Relaxed structures: YAlGeO5

In YAlGeO5, one Al atom in 4 was replaced by Mg, Ga or Pb. All runs used one cell of 32 atoms, in which the atoms and the lattice relaxed.

YAlGeO5 (Pbam), relaxed in optPBE-vdW (VASP):
{"group": "Pbam", "cell": {"a": 7.316, "b": 8.419, "c": 5.679}, "sites": [["Al", "4e", 0, 0, 0.2491], ["Ge", "4h", 0.1201, 0.6448, 0.5], ["O", "4f", 0, 0.5, 0.2845], ["O", "4g", 0.1615, 0.0539, 0], ["O", "4h", 0.1527, 0.0697, 0.5], ["O", "8i", 0.1068, 0.788, 0.2525], ["Y", "4g", 0.1425, 0.3262, 0]]}

YAlGeO5 (Pbam), relaxed in r2SCAN+rVV10 (our DFT code):
{"group": "Pbam", "cell": {"a": 7.215, "b": 8.321, "c": 5.601}, "sites": [["Al", "4e", 0, 0, 0.2495], ["Ge", "4h", 0.1192, 0.6444, 0.5], ["O", "4f", 0, 0.5, 0.2859], ["O", "4g", 0.1621, 0.0535, 0], ["O", "4h", 0.154, 0.0695, 0.5], ["O", "8i", 0.1061, 0.7877, 0.2542], ["Y", "4g", 0.1419, 0.3262, 0]]}

YAlGeO5 (Pbam), relaxed in HISS (our DFT code):
{"group": "Pbam", "cell": {"a": 7.217, "b": 8.288, "c": 5.572}, "sites": [["Al", "4e", 0, 0, 0.2499], ["Ge", "4h", 0.1194, 0.6435, 0.5], ["O", "4f", 0, 0.5, 0.2873], ["O", "4g", 0.1609, 0.0533, 0], ["O", "4h", 0.1551, 0.0689, 0.5], ["O", "8i", 0.105, 0.7867, 0.2558], ["Y", "4g", 0.1438, 0.3263, 0]]}

Mg substituting for Al in YAlGeO5 (Pbam), 1 in 4, spin-polarized, relaxed in r2SCAN (our DFT code):
32
Lattice="0 0 5.6716 7.2197 -0.0425 0 -0.0489 8.4203 0" pbc="T T T"
Y 4.637 1.48 0.011
Y 0.976 2.759 0.005
O 4.761 3.766 0.012
O 2.41 4.612 0.012
Y 6.195 5.618 0.005
Y 2.534 6.897 0.011
O 6.385 1.828 1.426
O 2.851 2.39 1.448
Al 3.585 4.189 1.431
O 4.32 5.987 1.448
O 0.786 6.55 1.426
Mg 0 0 1.476
O 3.61 -0.021 1.642
O -0.024 4.21 1.639
Ge 6.322 2.971 2.829
Ge 0.849 5.407 2.829
O 1.145 0.663 2.884
Ge 2.781 1.212 2.86
O 4.7 3.649 2.852
O 2.471 4.729 2.852
Ge 4.39 7.166 2.86
O 6.026 7.715 2.884
Al 0 0 4.137
O 3.61 -0.021 4.072
O -0.024 4.21 4.055
O 6.409 1.76 4.196
O 0.762 6.618 4.196
O 2.87 2.397 4.261
Al 3.585 4.189 4.271
O 4.301 5.981 4.261
O 1.112 0.436 5.554
O 6.059 7.942 5.554

Mg substituting for Al in YAlGeO5 (Pbam), 1 in 4, spin-polarized, relaxed in PBEsol (our DFT code):
32
Lattice="0 0 5.669 7.2177 -0.0246 0 -0.0282 8.3926 0" pbc="T T T"
Y 4.635 1.467 0.009
Y 0.991 2.739 0.004
O 4.777 3.76 0.012
O 2.413 4.608 0.012
Y 6.198 5.629 0.004
Y 2.555 6.901 0.009
Mg 0 0 1.448
O 6.386 1.838 1.407
O 2.856 2.395 1.436
Al 3.595 4.184 1.425
O 4.334 5.973 1.436
O 0.803 6.53 1.407
O 3.609 -0.012 1.633
O -0.014 4.196 1.629
Ge 6.332 2.971 2.831
Ge 0.857 5.397 2.831
O 1.126 0.68 2.881
Ge 2.774 1.219 2.857
O 4.701 3.642 2.852
O 2.489 4.726 2.852
Ge 4.415 7.149 2.857
O 6.063 7.688 2.881
O 3.609 -0.012 4.072
O -0.014 4.196 4.062
Al 0 0 4.173
O 6.407 1.767 4.214
O 0.782 6.601 4.214
O 2.877 2.4 4.27
Al 3.595 4.184 4.275
O 4.313 5.968 4.27
O 1.167 0.455 5.552
O 6.022 7.913 5.552

Mg substituting for Al in YAlGeO5 (Pbam), 1 in 4, spin-polarized, relaxed in optPBE-vdW (VASP):
32
Lattice="0 0 5.7355 7.2986 -0.0362 0 -0.0416 8.4961 0" pbc="T T T"
Y 4.687 1.487 0.01
Y 0.995 2.781 0.005
O 4.816 3.799 0.012
O 2.441 4.661 0.012
Y 6.262 5.679 0.005
Y 2.57 6.973 0.01
O 6.453 1.844 1.429
Al 3.629 4.23 1.444
O 0.804 6.616 1.429
Mg 0 0 1.477
O 2.878 2.422 1.454
O 4.379 6.038 1.454
O -0.021 4.248 1.648
O 3.649 -0.018 1.65
O 1.141 0.676 2.915
Ge 2.8 1.229 2.891
Ge 6.391 2.996 2.862
O 4.746 3.681 2.885
O 2.511 4.779 2.885
Ge 0.866 5.464 2.862
Ge 4.457 7.231 2.891
O 6.116 7.784 2.915
O 3.649 -0.018 4.124
O -0.021 4.248 4.111
Al 0 0 4.207
O 6.474 1.775 4.258
O 2.898 2.427 4.319
Al 3.629 4.23 4.324
O 4.359 6.033 4.319
O 0.783 6.685 4.258
O 1.154 0.456 5.617
O 6.103 8.004 5.617

Mg substituting for Al in YAlGeO5 (Pbam), 1 in 4, spin-polarized, relaxed in r2SCAN+rVV10 (our DFT code):
32
Lattice="0 0 5.6613 7.1929 -0.041 0 -0.047 8.4023 0" pbc="T T T"
Y 4.615 1.475 0.012
Y 0.968 2.753 0.005
O 4.749 3.757 0.012
O 2.397 4.605 0.012
Y 6.178 5.608 0.005
Y 2.531 6.886 0.012
O 6.36 1.821 1.422
O 2.838 2.388 1.444
Al 3.573 4.181 1.427
O 4.308 5.973 1.444
O 0.786 6.54 1.422
Mg 0 0 1.472
O 3.596 -0.02 1.637
O -0.024 4.201 1.634
Ge 6.301 2.962 2.824
O 4.682 3.639 2.847
O 2.464 4.722 2.847
Ge 0.844 5.399 2.824
O 1.138 0.666 2.878
Ge 2.772 1.213 2.854
Ge 4.374 7.148 2.854
O 6.008 7.695 2.878
O -0.024 4.201 4.049
Al 0 0 4.132
O 3.596 -0.02 4.066
O 6.383 1.754 4.191
O 0.763 6.607 4.191
O 2.857 2.394 4.255
Al 3.573 4.181 4.265
O 4.289 5.967 4.255
O 1.116 0.437 5.545
O 6.03 7.925 5.545

Mg substituting for Al in YAlGeO5 (Pbam), 1 in 4, spin-polarized, relaxed in HSE06 (our DFT code):
32
Lattice="0 0 5.6649 7.2218 -0.0473 0 -0.0546 8.4093 0" pbc="T T T"
Y 4.646 1.485 0.011
Y 0.979 2.757 0.004
O 4.759 3.761 0.012
O 2.409 4.601 0.012
Y 6.188 5.605 0.004
Y 2.522 6.877 0.011
O 6.385 1.827 1.424
O 2.854 2.379 1.446
Al 3.584 4.181 1.43
O 4.313 5.983 1.446
O 0.782 6.535 1.424
Mg 0 0 1.486
O 3.611 -0.024 1.643
O -0.027 4.205 1.637
Ge 6.32 2.967 2.824
O 4.7 3.645 2.848
O 2.467 4.717 2.848
Ge 0.848 5.395 2.824
O 1.148 0.663 2.883
Ge 2.785 1.206 2.858
Ge 4.382 7.156 2.858
O 6.019 7.699 2.883
O -0.027 4.205 4.048
Al 0 0 4.122
O 3.611 -0.024 4.067
O 6.411 1.759 4.188
O 0.757 6.603 4.188
O 2.875 2.387 4.257
Al 3.584 4.181 4.264
O 4.292 5.975 4.257
O 1.087 0.427 5.551
O 6.081 7.935 5.551

Mg substituting for Al in YAlGeO5 (Pbam), 1 in 4, spin-polarized, relaxed in HISS (our DFT code):
32
Lattice="0 0 5.6401 7.1915 -0.0453 0 -0.0522 8.3805 0" pbc="T T T"
Y 4.627 1.477 0.01
Y 0.974 2.749 0.005
O 4.738 3.75 0.011
O 2.401 4.585 0.011
Y 6.165 5.586 0.005
Y 2.513 6.858 0.01
O 6.361 1.826 1.426
O 2.846 2.369 1.446
Al 3.57 4.168 1.424
O 4.294 5.966 1.446
O 0.778 6.509 1.426
Mg 0 0 1.484
O 3.596 -0.023 1.641
O -0.026 4.19 1.636
Ge 2.775 1.202 2.845
Ge 6.294 2.961 2.812
O 4.686 3.635 2.835
O 2.453 4.7 2.835
Ge 0.845 5.374 2.812
Ge 4.364 7.134 2.845
O 1.151 0.656 2.872
O 5.988 7.679 2.872
O 3.596 -0.023 4.043
O -0.026 4.19 4.025
Al 0 0 4.097
O 6.388 1.758 4.162
O 2.866 2.377 4.231
Al 3.57 4.168 4.244
O 4.273 5.958 4.231
O 0.751 6.577 4.162
O 1.074 0.419 5.528
O 6.066 7.916 5.528

Ga substituting for Al in YAlGeO5 (Pbam), 1 in 4, relaxed in r2SCAN (our DFT code):
32
Lattice="0 0 5.6376 7.2567 -0.0039 0 -0.0045 8.3642 0" pbc="T T T"
O 4.796 3.743 0.003
O 2.456 4.617 0.003
Ga 0 0 1.4
O 6.451 1.818 1.425
O 2.869 2.401 1.438
Al 3.626 4.18 1.412
O 4.383 5.959 1.438
O 0.802 6.542 1.425
O 3.628 -0.002 1.617
O -0.002 4.182 1.63
Ge 2.781 1.211 2.825
Ge 6.38 2.985 2.827
O 4.746 3.621 2.826
O 2.507 4.739 2.826
Ge 0.872 5.375 2.827
Ge 4.472 7.149 2.825
O 1.131 0.617 2.853
O 6.121 7.743 2.853
O 3.628 -0.002 4.021
O -0.002 4.182 4.036
Al 0 0 4.219
O 6.474 1.776 4.194
O 2.881 2.404 4.209
Al 3.626 4.18 4.235
O 4.371 5.956 4.209
O 0.778 6.584 4.194
O 1.199 0.46 5.585
Y 4.654 1.459 5.631
Y 1.039 2.734 5.636
Y 6.214 5.626 5.636
Y 2.598 6.901 5.631
O 6.053 7.9 5.585

Ga substituting for Al in YAlGeO5 (Pbam), 1 in 4, relaxed in PBEsol (our DFT code):
32
Lattice="0 0 5.6415 7.2452 -0.0042 0 -0.0048 8.3536 0" pbc="T T T"
O 4.8 3.736 0.003
O 2.441 4.614 0.003
Ga 0 0 1.396
O 6.436 1.816 1.411
O 2.86 2.399 1.424
Al 3.62 4.175 1.409
O 4.38 5.951 1.424
O 0.805 6.533 1.411
O 3.623 -0.002 1.61
O -0.002 4.177 1.623
Ge 2.777 1.215 2.826
Ge 6.371 2.975 2.83
O 4.729 3.61 2.828
O 2.511 4.739 2.828
Ge 0.87 5.374 2.83
Ge 4.464 7.135 2.826
O 1.118 0.628 2.857
O 6.122 7.721 2.857
O 3.623 -0.002 4.032
O -0.002 4.177 4.048
Al 0 0 4.228
O 6.458 1.772 4.212
O 2.873 2.402 4.226
Al 3.62 4.175 4.242
O 4.368 5.948 4.226
O 0.783 6.578 4.212
O 1.21 0.463 5.588
Y 4.642 1.458 5.634
Y 1.033 2.73 5.64
Y 6.208 5.62 5.64
Y 2.599 6.891 5.634
O 6.03 7.886 5.588

Ga substituting for Al in YAlGeO5 (Pbam), 1 in 4, relaxed in optPBE-vdW (VASP):
32
Lattice="0 0 5.7094 7.3326 -0.0051 0 -0.0058 8.4518 0" pbc="T T T"
O 4.847 3.779 0.004
O 2.48 4.667 0.004
Ga 0 0 1.413
O 6.506 1.838 1.43
O 2.892 2.43 1.445
Al 3.663 4.223 1.428
O 4.435 6.017 1.445
O 0.821 6.609 1.43
O 3.666 -0.003 1.629
O -0.003 4.226 1.644
O 1.132 0.634 2.895
Ge 2.806 1.23 2.861
Ge 6.44 3.01 2.864
O 4.784 3.657 2.862
O 2.542 4.789 2.862
Ge 0.886 5.437 2.864
Ge 4.521 7.216 2.861
O 6.194 7.812 2.895
O 3.666 -0.003 4.081
O -0.003 4.226 4.099
Al 0 0 4.275
O 6.531 1.788 4.258
O 2.906 2.433 4.275
Al 3.663 4.223 4.292
O 4.421 6.013 4.275
O 0.796 6.658 4.258
O 1.216 0.471 5.649
O 6.111 7.976 5.649
Y 4.7 1.474 5.702
Y 1.048 2.764 5.708
Y 6.279 5.683 5.708
Y 2.627 6.973 5.702

Ga substituting for Al in YAlGeO5 (Pbam), 1 in 4, relaxed in r2SCAN+rVV10 (our DFT code):
32
Lattice="0 0 5.6277 7.2285 -0.0039 0 -0.0045 8.349 0" pbc="T T T"
O 4.783 3.735 0.003
O 2.441 4.61 0.003
Ga 0 0 1.396
O 6.423 1.813 1.421
O 2.855 2.398 1.434
Al 3.612 4.173 1.409
O 4.369 5.947 1.434
O 0.801 6.532 1.421
O 3.614 -0.002 1.613
O -0.002 4.175 1.625
O 1.125 0.619 2.848
Ge 2.771 1.212 2.82
Ge 6.357 2.976 2.822
O 4.726 3.613 2.821
O 2.498 4.733 2.821
Ge 0.867 5.369 2.822
Ge 4.453 7.133 2.82
O 6.099 7.726 2.848
O 3.614 -0.002 4.015
O -0.002 4.175 4.03
Al 0 0 4.213
O 6.446 1.771 4.189
O 2.867 2.402 4.203
Al 3.612 4.173 4.228
O 4.357 5.943 4.203
O 0.778 6.575 4.189
O 1.201 0.46 5.575
Y 4.63 1.455 5.621
Y 1.028 2.73 5.627
Y 6.196 5.616 5.627
Y 2.594 6.89 5.621
O 6.024 7.885 5.575

Ga substituting for Al in YAlGeO5 (Pbam), 1 in 4, relaxed in HSE06 (our DFT code):
32
Lattice="0 0 5.6261 7.2635 -0.0039 0 -0.0045 8.3455 0" pbc="T T T"
O 4.799 3.735 0.003
O 2.46 4.607 0.003
Ga 0 0 1.398
O 6.459 1.818 1.422
O 2.875 2.392 1.436
Al 3.629 4.171 1.41
O 4.384 5.95 1.436
O 0.8 6.524 1.422
O 3.632 -0.002 1.617
O -0.002 4.173 1.628
O 1.134 0.616 2.848
Ge 2.783 1.205 2.82
Ge 6.385 2.981 2.821
O 4.751 3.614 2.82
O 2.508 4.727 2.82
Ge 0.874 5.36 2.821
Ge 4.476 7.136 2.82
O 6.125 7.726 2.848
O 3.632 -0.002 4.012
O -0.002 4.173 4.026
Al 0 0 4.212
O 6.482 1.776 4.185
O 2.888 2.395 4.2
Al 3.629 4.171 4.226
O 4.371 5.947 4.2
O 0.777 6.566 4.185
O 1.197 0.46 5.574
Y 4.668 1.458 5.619
Y 1.05 2.728 5.623
Y 6.209 5.614 5.623
Y 2.591 6.884 5.619
O 6.062 7.881 5.574

Ga substituting for Al in YAlGeO5 (Pbam), 1 in 4, relaxed in HISS (our DFT code):
32
Lattice="0 0 5.5984 7.2316 -0.0033 0 -0.0038 8.3164 0" pbc="T T T"
O 4.776 3.723 0.003
O 2.451 4.59 0.003
Ga 0 0 1.393
O 6.436 1.812 1.423
O 2.865 2.381 1.436
Al 3.614 4.157 1.404
O 4.363 5.932 1.436
O 0.791 6.501 1.423
O 3.616 -0.002 1.614
O -0.002 4.158 1.624
O 1.135 0.608 2.832
Ge 2.77 1.2 2.806
Ge 6.358 2.973 2.806
O 4.736 3.603 2.806
O 2.492 4.71 2.806
Ge 0.87 5.34 2.806
Ge 4.458 7.113 2.806
O 6.093 7.705 2.832
O 3.616 -0.002 3.987
O -0.002 4.158 4
Al 0 0 4.19
O 6.458 1.773 4.158
O 2.877 2.385 4.172
Al 3.614 4.157 4.204
O 4.35 5.928 4.172
O 0.769 6.54 4.158
O 1.189 0.456 5.549
O 6.039 7.857 5.549
Y 4.646 1.449 5.591
Y 1.044 2.72 5.596
Y 6.184 5.593 5.596
Y 2.582 6.864 5.591

Pb substituting for Al in YAlGeO5 (Pbam), 1 in 4, relaxed in r2SCAN (our DFT code):
32
Lattice="0 0 5.7708 7.3821 -0.0055 0 -0.0064 8.4484 0" pbc="T T T"
O 4.868 3.834 0.004
O 2.508 4.609 0.004
O 6.375 2.001 1.425
O 1.001 6.442 1.425
Pb 0 0 1.475
O 2.981 2.419 1.48
Al 3.688 4.221 1.464
O 4.394 6.024 1.48
O 3.691 -0.003 1.687
O -0.003 4.224 1.732
Ge 2.909 1.26 2.919
Ge 6.445 3.061 2.905
O 4.835 3.761 2.914
O 2.541 4.682 2.914
Ge 0.931 5.382 2.905
Ge 4.467 7.183 2.919
O 1.2 0.898 3.096
O 6.176 7.545 3.096
O 3.691 -0.003 4.099
O 6.482 1.771 4.223
O -0.003 4.224 4.167
O 0.893 6.672 4.223
Al 0 0 4.308
O 3.06 2.44 4.33
Al 3.688 4.221 4.339
O 4.316 6.003 4.33
O 1.293 0.523 5.55
O 6.082 7.92 5.55
Y 4.709 1.499 5.732
Y 1.125 2.804 5.724
Y 6.25 5.639 5.724
Y 2.667 6.944 5.732

Pb substituting for Al in YAlGeO5 (Pbam), 1 in 4, relaxed in PBEsol (our DFT code):
32
Lattice="0 0 5.7695 7.3687 -0.0025 0 -0.0029 8.4329 0" pbc="T T T"
O 4.871 3.825 0.003
O 2.495 4.606 0.003
O 6.361 1.999 1.41
O 1.004 6.432 1.41
Pb 0 0 1.47
O 2.971 2.417 1.462
Al 3.683 4.215 1.458
O 4.395 6.014 1.462
O 3.684 -0.001 1.676
O -0.001 4.216 1.724
Ge 2.9 1.264 2.916
Ge 6.437 3.05 2.907
O 4.82 3.751 2.913
O 2.546 4.68 2.913
Ge 0.929 5.38 2.907
Ge 4.465 7.167 2.916
O 1.176 0.93 3.094
O 6.19 7.501 3.094
O 3.684 -0.001 4.103
O 6.457 1.762 4.236
O -0.001 4.216 4.178
O 0.909 6.668 4.236
Al 0 0 4.313
O 3.049 2.437 4.344
Al 3.683 4.215 4.342
O 4.317 5.994 4.344
O 1.307 0.528 5.55
O 6.059 7.903 5.55
Y 4.695 1.498 5.731
Y 1.125 2.799 5.726
Y 6.241 5.631 5.726
Y 2.67 6.932 5.731

Pb substituting for Al in YAlGeO5 (Pbam), 1 in 4, relaxed in optPBE-vdW (VASP):
32
Lattice="0 0 5.8417 7.4603 -0.0068 0 -0.0079 8.5342 0" pbc="T T T"
O 4.919 3.869 0.004
O 2.533 4.658 0.004
O 6.432 2.019 1.43
O 1.02 6.508 1.43
Pb 0 0 1.49
O 3.005 2.448 1.484
Al 3.726 4.264 1.478
O 4.447 6.079 1.484
O 3.73 -0.003 1.695
O -0.004 4.267 1.748
Ge 6.506 3.083 2.941
O 4.876 3.798 2.95
O 2.576 4.73 2.95
Ge 0.946 5.444 2.941
Ge 2.932 1.278 2.954
Ge 4.52 7.249 2.954
O 1.194 0.929 3.136
O 6.258 7.599 3.136
O 3.73 -0.003 4.155
O -0.004 4.267 4.234
O 6.532 1.776 4.284
O 0.921 6.751 4.284
Al 0 0 4.367
O 3.086 2.469 4.396
Al 3.726 4.264 4.394
O 4.366 6.059 4.396
O 1.309 0.539 5.616
O 6.143 7.988 5.616
Y 4.755 1.514 5.802
Y 1.14 2.837 5.797
Y 6.312 5.69 5.797
Y 2.698 7.013 5.802

Pb substituting for Al in YAlGeO5 (Pbam), 1 in 4, relaxed in r2SCAN+rVV10 (our DFT code):
32
Lattice="0 0 5.7583 7.3471 -0.0052 0 -0.006 8.4344 0" pbc="T T T"
O 4.851 3.825 0.004
O 2.49 4.604 0.004
O 6.349 1.998 1.417
O 0.992 6.431 1.417
Pb 0 0 1.472
O 2.963 2.416 1.474
Al 3.671 4.215 1.458
O 4.378 6.013 1.474
O 3.674 -0.003 1.681
O -0.003 4.217 1.724
Ge 2.896 1.262 2.912
Ge 6.418 3.053 2.899
O 4.811 3.753 2.907
O 2.53 4.676 2.907
Ge 0.923 5.376 2.899
Ge 4.445 7.167 2.912
O 1.188 0.907 3.091
O 6.153 7.522 3.091
O 3.674 -0.003 4.09
O 6.447 1.766 4.216
O -0.003 4.217 4.158
O 0.894 6.664 4.216
Al 0 0 4.301
O 3.041 2.438 4.322
Al 3.671 4.215 4.331
O 4.3 5.991 4.322
O 1.296 0.521 5.54
O 6.045 7.908 5.54
Y 4.679 1.494 5.721
Y 1.109 2.798 5.716
Y 6.232 5.631 5.716
Y 2.662 6.935 5.721

Pb substituting for Al in YAlGeO5 (Pbam), 1 in 4, relaxed in HSE06 (our DFT code):
32
Lattice="0 0 5.7565 7.3969 -0.0049 0 -0.0058 8.4258 0" pbc="T T T"
O 4.873 3.823 0.004
O 2.518 4.597 0.004
O 6.387 1.991 1.426
O 1.005 6.43 1.426
Pb 0 0 1.47
O 2.992 2.409 1.478
Al 3.696 4.21 1.462
O 4.399 6.012 1.478
O 3.698 -0.002 1.69
O -0.003 4.213 1.731
Ge 2.912 1.251 2.913
Ge 6.457 3.056 2.896
O 4.846 3.753 2.908
O 2.545 4.668 2.908
Ge 0.935 5.365 2.896
Ge 4.479 7.17 2.913
O 1.205 0.885 3.082
O 6.186 7.536 3.082
O 3.698 -0.002 4.091
O 6.5 1.771 4.211
O -0.003 4.213 4.156
O 0.891 6.65 4.211
Al 0 0 4.298
O 3.07 2.43 4.318
Al 3.696 4.21 4.327
O 4.321 5.991 4.318
O 1.286 0.526 5.541
O 6.105 7.895 5.541
Y 4.73 1.5 5.717
Y 1.146 2.798 5.703
Y 6.245 5.622 5.703
Y 2.662 6.92 5.717
